BaSr3In2Ta2O12 (I4mm)

BaSr3In2Ta2O12 was modelled from Ba2InVO6 (P4/mmm; itself made from BaSnO3 by substitution) by replacing V by Ta, then replacing 75% of the Ba by Sr in an ordered pattern.

Method
PBE: plane-wave DFT (VASP), gave the structure
MACE-MPA-0: machine-learned potential, relaxed for itself

Computing times, on virtual CPUs of a shared server
Method | k-points | One run
PBE (VASP) | 3×3×3 | 5.1 min on 1 CPU
MACE-MPA-0 | n/a | under 1 s on 1 CPU
One run is the wall time to compute the 20-atom cell from scratch, at fixed geometry with those k-points, plus any analysis of its bands, orbitals and charges, which differs between methods.

A machine-learned potential finds that this structure, once disturbed, distorts and gains at least 21 meV per atom.

Structure
The crystal is tetragonal (I4mm). Its primitive cell in extended XYZ format, in Å:
20
Lattice="-4.1269 4.1269 0 -4.1269 -4.1269 0 4.1269 0 8.4296" pbc="T T T"
O -6.19 -0.002 0.007
O -2.063 0.002 0.007
O -4.129 -2.063 0.007
O -4.125 2.063 0.007
O 0 0 1.951
O -4.127 0 1.951
O -2.063 -4.096 4.156
O -2.063 -0.031 4.156
O -4.096 -2.063 4.156
O -0.031 -2.063 4.156
O 0 0 6.481
O -4.127 0 6.481
Ta 0 0 0.021
Ta -4.127 0 0.021
In 0 0 4.217
In -4.127 0 4.217
Sr -2.063 -2.063 2.372
Sr -2.063 2.063 2.364
Sr -2.063 -2.063 6.063
Ba -2.063 2.063 6.216

Properties
Property | Method and value
Band gap (eV) | PBE gives 0.87
Formation energy (eV/atom) | PBE gives −2.599, MACE-MPA-0 gives −2.761
Volume per atom (Å³) | PBE gives 14.36, MACE-MPA-0 gives 14.39

In PBE the gap is direct in this ordered cell; the valence edge is mainly O p and In d; the conduction edge is mainly Ta d.

Stability
At 0 K, MACE-MPA-0 finds it unstable, with imaginary vibration at the zone centre (down to 162i cm⁻¹).